Relaxed structures: Ag4GeSb3Te8

The amount of Se in Ag4GeSb3Te8 was varied, by putting it in place of one Te atom (next to 3 Ag and 3 Sb) in cells of 32 and 16 atoms. In each cell the atoms and the lattice relaxed.

Ag4GeSb3Te8 (R-3m), relaxed in r2SCAN+SOC (our DFT code):
{"group": "R-3m", "cell": {"a": 8.562, "c": 20.877}, "sites": [["Ag", "3a", 0, 0, 0], ["Ag", "9e", 0, 0.5, 0], ["Ge", "3b", 0, 0, 0.5], ["Sb", "9d", 0, 0.5, 0.5], ["Te", "6c", 0, 0, 0.2539], ["Te", "18h", 0.0064, 0.5032, 0.2524]]}

Ag4GeSb3Te8 (R-3m), relaxed in HSE12s (our DFT code):
{"group": "R-3m", "cell": {"a": 8.549, "c": 20.887}, "sites": [["Ag", "3a", 0, 0, 0], ["Ag", "9e", 0, 0.5, 0], ["Ge", "3b", 0, 0, 0.5], ["Sb", "9d", 0, 0.5, 0.5], ["Te", "6c", 0, 0, 0.2518], ["Te", "18h", 0.0056, 0.5028, 0.2505]]}

Se substituting for Te (next to 3 Ag and 3 Sb) in Ag4GeSb3Te8 (R-3m), 6.25% Se, relaxed in r2SCAN (our DFT code):
{"group": "R3m", "cell": {"a": 8.545, "c": 41.445}, "sites": [["Ag", "3a", 0, 0, 0.4998], ["Ag", "3a", 0, 0, 0.9997], ["Ag", "9b", 0.0116, 0.5058, 0.5014], ["Ag", "9b", 0.167, 0.3341, 0.333], ["Ge", "3a", 0, 0, 0.2491], ["Ge", "3a", 0, 0, 0.7504], ["Sb", "9b", 0.0021, 0.501, 0.7502], ["Sb", "9b", 0.1697, 0.3395, 0.5824], ["Se", "3a", 0, 0, 0.877], ["Te", "3a", 0, 0, 0.1265], ["Te", "3a", 0, 0, 0.3723], ["Te", "3a", 0, 0, 0.6257], ["Te", "9b", 0.0058, 0.5029, 0.374], ["Te", "9b", 0.0084, 0.5042, 0.8729], ["Te", "9b", 0.1693, 0.3387, 0.959], ["Te", "9b", 0.1712, 0.3423, 0.4603]]}

Se substituting for Te (next to 3 Ag and 3 Sb) in Ag4GeSb3Te8 (R-3m), 6.25% Se, relaxed in PBEsol (our DFT code):
{"group": "R3m", "cell": {"a": 8.449, "c": 40.46}, "sites": [["Ag", "3a", 0, 0, 0.4998], ["Ag", "3a", 0, 0, 0.9999], ["Ag", "9b", 0.0111, 0.5056, 0.5015], ["Ag", "9b", 0.1671, 0.3341, 0.3329], ["Ge", "3a", 0, 0, 0.2495], ["Ge", "3a", 0, 0, 0.7502], ["Sb", "9b", 0.002, 0.501, 0.7504], ["Sb", "9b", 0.1698, 0.3395, 0.5822], ["Se", "3a", 0, 0, 0.875], ["Te", "3a", 0, 0, 0.1282], ["Te", "3a", 0, 0, 0.3717], ["Te", "3a", 0, 0, 0.6262], ["Te", "9b", 0.0068, 0.5034, 0.373], ["Te", "9b", 0.0083, 0.5041, 0.8722], ["Te", "9b", 0.1696, 0.3391, 0.96], ["Te", "9b", 0.1712, 0.3423, 0.461]]}

Se substituting for Te (next to 3 Ag and 3 Sb) in Ag4GeSb3Te8 (R-3m), 6.25% Se, relaxed in HSE06 (our DFT code):
{"group": "R3m", "cell": {"a": 8.523, "c": 41.459}, "sites": [["Ag", "3a", 0, 0, 0.0002], ["Ag", "3a", 0, 0, 0.5001], ["Ag", "9b", 0.0009, 0.5004, 0.0003], ["Ag", "9b", 0.1729, 0.3458, 0.8319], ["Ge", "3a", 0, 0, 0.2494], ["Ge", "3a", 0, 0, 0.7511], ["Sb", "9b", 0.0064, 0.5032, 0.7509], ["Sb", "9b", 0.1679, 0.3358, 0.5831], ["Se", "3a", 0, 0, 0.1219], ["Te", "3a", 0, 0, 0.3748], ["Te", "3a", 0, 0, 0.6272], ["Te", "3a", 0, 0, 0.8742], ["Te", "9b", 0.0052, 0.5026, 0.375], ["Te", "9b", 0.008, 0.504, 0.8737], ["Te", "9b", 0.1694, 0.3388, 0.9587], ["Te", "9b", 0.1708, 0.3416, 0.46]]}

Se substituting for Te (next to 3 Ag and 3 Sb) in Ag4GeSb3Te8 (R-3m), 6.25% Se, relaxed in LDA (CP2K):
{"group": "R3m", "cell": {"a": 8.422, "c": 40.364}, "sites": [["Ag", "3a", 0, 0, 0.4997], ["Ag", "3a", 0, 0, 0.9999], ["Ag", "9b", 0.0114, 0.5057, 0.5016], ["Ag", "9b", 0.1671, 0.3343, 0.3329], ["Ge", "3a", 0, 0, 0.2496], ["Ge", "3a", 0, 0, 0.7501], ["Sb", "9b", 0.002, 0.501, 0.7504], ["Sb", "9b", 0.17, 0.3399, 0.5821], ["Se", "3a", 0, 0, 0.8743], ["Te", "3a", 0, 0, 0.1285], ["Te", "3a", 0, 0, 0.3716], ["Te", "3a", 0, 0, 0.6262], ["Te", "9b", 0.007, 0.5035, 0.3728], ["Te", "9b", 0.0082, 0.5041, 0.8721], ["Te", "9b", 0.1696, 0.3392, 0.9602], ["Te", "9b", 0.1712, 0.3424, 0.4612]]}

Se substituting for Te (next to 3 Ag and 3 Sb) in Ag4GeSb3Te8 (R-3m), 12.5% Se, relaxed in r2SCAN (our DFT code):
{"group": "R3m", "cell": {"a": 8.516, "c": 20.664}, "sites": [["Ag", "3a", 0, 0, 0.0008], ["Ag", "9b", 0.0138, 0.5069, 0.9972], ["Ge", "3a", 0, 0, 0.5009], ["Sb", "9b", 0.1681, 0.3361, 0.8349], ["Se", "3a", 0, 0, 0.2475], ["Te", "3a", 0, 0, 0.7496], ["Te", "9b", 0.0087, 0.5043, 0.2541], ["Te", "9b", 0.1706, 0.3412, 0.081]]}

Se substituting for Te (next to 3 Ag and 3 Sb) in Ag4GeSb3Te8 (R-3m), 12.5% Se, relaxed in PBEsol (our DFT code):
{"group": "R3m", "cell": {"a": 8.403, "c": 20.245}, "sites": [["Ag", "3a", 0, 0, 0.0006], ["Ag", "9b", 0.0121, 0.506, 0.9974], ["Ge", "3a", 0, 0, 0.5005], ["Sb", "9b", 0.1683, 0.3367, 0.8349], ["Se", "3a", 0, 0, 0.2504], ["Te", "3a", 0, 0, 0.7472], ["Te", "9b", 0.0089, 0.5044, 0.2556], ["Te", "9b", 0.1709, 0.3417, 0.0791]]}

Se substituting for Te (next to 3 Ag and 3 Sb) in Ag4GeSb3Te8 (R-3m), 12.5% Se, relaxed in r2SCAN+SOC (our DFT code):
{"group": "R3m", "cell": {"a": 8.512, "c": 20.7}, "sites": [["Ag", "3a", 0, 0, 0.0007], ["Ag", "9b", 0.0142, 0.5071, 0.9971], ["Ge", "3a", 0, 0, 0.5008], ["Sb", "9b", 0.1681, 0.3361, 0.8349], ["Se", "3a", 0, 0, 0.2478], ["Te", "3a", 0, 0, 0.7496], ["Te", "9b", 0.0091, 0.5046, 0.2543], ["Te", "9b", 0.1707, 0.3413, 0.0809]]}

Se substituting for Te (next to 3 Ag and 3 Sb) in Ag4GeSb3Te8 (R-3m), 12.5% Se, relaxed in HSE12s (our DFT code):
{"group": "R3m", "cell": {"a": 8.489, "c": 20.763}, "sites": [["Ag", "3a", 0, 0, 0.0011], ["Ag", "9b", 0.0166, 0.5083, 0.9967], ["Ge", "3a", 0, 0, 0.5017], ["Sb", "9b", 0.1677, 0.3353, 0.8347], ["Se", "3a", 0, 0, 0.2444], ["Te", "3a", 0, 0, 0.7509], ["Te", "9b", 0.0083, 0.5041, 0.2527], ["Te", "9b", 0.1704, 0.3408, 0.0832]]}

Se substituting for Te (next to 3 Ag and 3 Sb) in Ag4GeSb3Te8 (R-3m), 12.5% Se, relaxed in HSE06 (our DFT code):
{"group": "R3m", "cell": {"a": 8.492, "c": 20.675}, "sites": [["Ag", "3a", 0, 0, 0.0011], ["Ag", "9b", 0.0158, 0.5079, 0.9968], ["Ge", "3a", 0, 0, 0.5015], ["Sb", "9b", 0.1677, 0.3354, 0.8347], ["Se", "3a", 0, 0, 0.2452], ["Te", "3a", 0, 0, 0.7503], ["Te", "9b", 0.0083, 0.5041, 0.2533], ["Te", "9b", 0.1704, 0.3409, 0.0824]]}

Se substituting for Te (next to 3 Ag and 3 Sb) in Ag4GeSb3Te8 (R-3m), 12.5% Se, relaxed in LDA (CP2K):
{"group": "R3m", "cell": {"a": 8.382, "c": 20.17}, "sites": [["Ag", "3a", 0, 0, 0.0006], ["Ag", "9b", 0.0122, 0.5061, 0.9971], ["Ge", "3a", 0, 0, 0.5006], ["Sb", "9b", 0.1686, 0.3371, 0.8349], ["Se", "3a", 0, 0, 0.2517], ["Te", "3a", 0, 0, 0.7469], ["Te", "9b", 0.0086, 0.5043, 0.2558], ["Te", "9b", 0.1708, 0.3416, 0.0789]]}
